Relaxed structures: V2Ru3Zn

A uniaxial stress strained V2Ru3Zn along [001]. Positive strain is tensile. The atoms and the rest of the lattice relaxed, so that the only stress is the imposed one.

V2Ru3Zn (P4/mmm), relaxed in BEEF-vdW (VASP):
{"group": "P4/mmm", "cell": {"a": 3.014, "c": 9.095}, "sites": [["Ru", "1c", 0.5, 0.5, 0], ["Ru", "2h", 0.5, 0.5, 0.3205], ["V", "2g", 0, 0, 0.1725], ["Zn", "1b", 0, 0, 0.5]]}

V2Ru3Zn (P4/mmm), relaxed in HSE12 (our DFT code):
{"group": "P4/mmm", "cell": {"a": 2.976, "c": 8.948}, "sites": [["Ru", "1c", 0.5, 0.5, 0], ["Ru", "2h", 0.5, 0.5, 0.3177], ["V", "2g", 0, 0, 0.1743], ["Zn", "1b", 0, 0, 0.5]]}

V2Ru3Zn (P4/mmm), -0.8% uniaxial strain along [001], relaxed in r2SCAN (our DFT code):
{"group": "P4/mmm", "cell": {"a": 2.998, "c": 8.891}, "sites": [["Ru", "1c", 0.5, 0.5, 0], ["Ru", "2h", 0.5, 0.5, 0.323], ["V", "2g", 0, 0, 0.1749], ["Zn", "1b", 0, 0, 0.5]]}

V2Ru3Zn (P4/mmm), -0.8% uniaxial strain along [001], relaxed in PBEsol (our DFT code):
{"group": "P4/mmm", "cell": {"a": 2.979, "c": 8.857}, "sites": [["Ru", "1c", 0.5, 0.5, 0], ["Ru", "2h", 0.5, 0.5, 0.3238], ["V", "2g", 0, 0, 0.1738], ["Zn", "1b", 0, 0, 0.5]]}

V2Ru3Zn (P4/mmm), -0.8% uniaxial strain along [001], relaxed in BEEF-vdW (VASP):
{"group": "P4/mmm", "cell": {"a": 3.022, "c": 9.018}, "sites": [["Ru", "1c", 0.5, 0.5, 0], ["Ru", "2h", 0.5, 0.5, 0.3215], ["V", "2g", 0, 0, 0.1731], ["Zn", "1b", 0, 0, 0.5]]}

V2Ru3Zn (P4/mmm), -0.8% uniaxial strain along [001], relaxed in HSE06 (our DFT code):
{"group": "P4/mmm", "cell": {"a": 2.986, "c": 8.893}, "sites": [["Ru", "1c", 0.5, 0.5, 0], ["Ru", "2h", 0.5, 0.5, 0.3191], ["V", "2g", 0, 0, 0.1747], ["Zn", "1b", 0, 0, 0.5]]}

V2Ru3Zn (P4/mmm), -0.8% uniaxial strain along [001], relaxed in HSE12 (our DFT code):
{"group": "P4/mmm", "cell": {"a": 2.982, "c": 8.876}, "sites": [["Ru", "1c", 0.5, 0.5, 0], ["Ru", "2h", 0.5, 0.5, 0.3187], ["V", "2g", 0, 0, 0.1747], ["Zn", "1b", 0, 0, 0.5]]}

V2Ru3Zn (P4/mmm), -1.6% uniaxial strain along [001], relaxed in r2SCAN (our DFT code):
{"group": "P4/mmm", "cell": {"a": 3.005, "c": 8.819}, "sites": [["Ru", "1c", 0.5, 0.5, 0], ["Ru", "2h", 0.5, 0.5, 0.3239], ["V", "2g", 0, 0, 0.1753], ["Zn", "1b", 0, 0, 0.5]]}

V2Ru3Zn (P4/mmm), -1.6% uniaxial strain along [001], relaxed in PBEsol (our DFT code):
{"group": "P4/mmm", "cell": {"a": 2.987, "c": 8.786}, "sites": [["Ru", "1c", 0.5, 0.5, 0], ["Ru", "2h", 0.5, 0.5, 0.3247], ["V", "2g", 0, 0, 0.1742], ["Zn", "1b", 0, 0, 0.5]]}

V2Ru3Zn (P4/mmm), -1.6% uniaxial strain along [001], relaxed in BEEF-vdW (VASP):
{"group": "P4/mmm", "cell": {"a": 3.029, "c": 8.946}, "sites": [["Ru", "1c", 0.5, 0.5, 0], ["Ru", "2h", 0.5, 0.5, 0.3223], ["V", "2g", 0, 0, 0.1736], ["Zn", "1b", 0, 0, 0.5]]}

V2Ru3Zn (P4/mmm), -1.6% uniaxial strain along [001], relaxed in HSE06 (our DFT code):
{"group": "P4/mmm", "cell": {"a": 2.992, "c": 8.822}, "sites": [["Ru", "1c", 0.5, 0.5, 0], ["Ru", "2h", 0.5, 0.5, 0.3201], ["V", "2g", 0, 0, 0.1751], ["Zn", "1b", 0, 0, 0.5]]}

V2Ru3Zn (P4/mmm), -1.6% uniaxial strain along [001], relaxed in HSE12 (our DFT code):
{"group": "P4/mmm", "cell": {"a": 2.988, "c": 8.804}, "sites": [["Ru", "1c", 0.5, 0.5, 0], ["Ru", "2h", 0.5, 0.5, 0.3197], ["V", "2g", 0, 0, 0.1752], ["Zn", "1b", 0, 0, 0.5]]}

V2Ru3Zn (P4/mmm), -2.4% uniaxial strain along [001], relaxed in r2SCAN (our DFT code):
{"group": "P4/mmm", "cell": {"a": 3.012, "c": 8.747}, "sites": [["Ru", "1c", 0.5, 0.5, 0], ["Ru", "2h", 0.5, 0.5, 0.3247], ["V", "2g", 0, 0, 0.1757], ["Zn", "1b", 0, 0, 0.5]]}

V2Ru3Zn (P4/mmm), -2.4% uniaxial strain along [001], relaxed in PBEsol (our DFT code):
{"group": "P4/mmm", "cell": {"a": 2.994, "c": 8.714}, "sites": [["Ru", "1c", 0.5, 0.5, 0], ["Ru", "2h", 0.5, 0.5, 0.3255], ["V", "2g", 0, 0, 0.1747], ["Zn", "1b", 0, 0, 0.5]]}

V2Ru3Zn (P4/mmm), -2.4% uniaxial strain along [001], relaxed in BEEF-vdW (VASP):
{"group": "P4/mmm", "cell": {"a": 3.037, "c": 8.873}, "sites": [["Ru", "1c", 0.5, 0.5, 0], ["Ru", "2h", 0.5, 0.5, 0.3232], ["V", "2g", 0, 0, 0.1741], ["Zn", "1b", 0, 0, 0.5]]}

V2Ru3Zn (P4/mmm), -2.4% uniaxial strain along [001], relaxed in HSE06 (our DFT code):
{"group": "P4/mmm", "cell": {"a": 2.999, "c": 8.75}, "sites": [["Ru", "1c", 0.5, 0.5, 0], ["Ru", "2h", 0.5, 0.5, 0.321], ["V", "2g", 0, 0, 0.1755], ["Zn", "1b", 0, 0, 0.5]]}

V2Ru3Zn (P4/mmm), -2.4% uniaxial strain along [001], relaxed in HSE12 (our DFT code):
{"group": "P4/mmm", "cell": {"a": 2.994, "c": 8.733}, "sites": [["Ru", "1c", 0.5, 0.5, 0], ["Ru", "2h", 0.5, 0.5, 0.3206], ["V", "2g", 0, 0, 0.1755], ["Zn", "1b", 0, 0, 0.5]]}

V2Ru3Zn (P4/mmm), -2.4% uniaxial strain along [001], other dimensions held, relaxed in r2SCAN (our DFT code):
{"group": "P4/mmm", "cell": {"a": 2.991, "c": 8.747}, "sites": [["Ru", "1c", 0.5, 0.5, 0], ["Ru", "2h", 0.5, 0.5, 0.325], ["V", "2g", 0, 0, 0.1755], ["Zn", "1b", 0, 0, 0.5]]}

V2Ru3Zn (P4/mmm), -2.4% uniaxial strain along [001], other dimensions held, relaxed in PBEsol (our DFT code):
{"group": "P4/mmm", "cell": {"a": 2.972, "c": 8.714}, "sites": [["Ru", "1c", 0.5, 0.5, 0], ["Ru", "2h", 0.5, 0.5, 0.3258], ["V", "2g", 0, 0, 0.1743], ["Zn", "1b", 0, 0, 0.5]]}

V2Ru3Zn (P4/mmm), -2.4% uniaxial strain along [001], other dimensions held, relaxed in BEEF-vdW (VASP):
{"group": "P4/mmm", "cell": {"a": 3.015, "c": 8.873}, "sites": [["Ru", "1c", 0.5, 0.5, 0], ["Ru", "2h", 0.5, 0.5, 0.3236], ["V", "2g", 0, 0, 0.1738], ["Zn", "1b", 0, 0, 0.5]]}

V2Ru3Zn (P4/mmm), -2.4% uniaxial strain along [001], other dimensions held, relaxed in HSE06 (our DFT code):
{"group": "P4/mmm", "cell": {"a": 2.98, "c": 8.75}, "sites": [["Ru", "1c", 0.5, 0.5, 0], ["Ru", "2h", 0.5, 0.5, 0.3214], ["V", "2g", 0, 0, 0.1754], ["Zn", "1b", 0, 0, 0.5]]}

V2Ru3Zn (P4/mmm), -2.4% uniaxial strain along [001], other dimensions held, relaxed in HSE12 (our DFT code):
{"group": "P4/mmm", "cell": {"a": 2.976, "c": 8.733}, "sites": [["Ru", "1c", 0.5, 0.5, 0], ["Ru", "2h", 0.5, 0.5, 0.3209], ["V", "2g", 0, 0, 0.1755], ["Zn", "1b", 0, 0, 0.5]]}
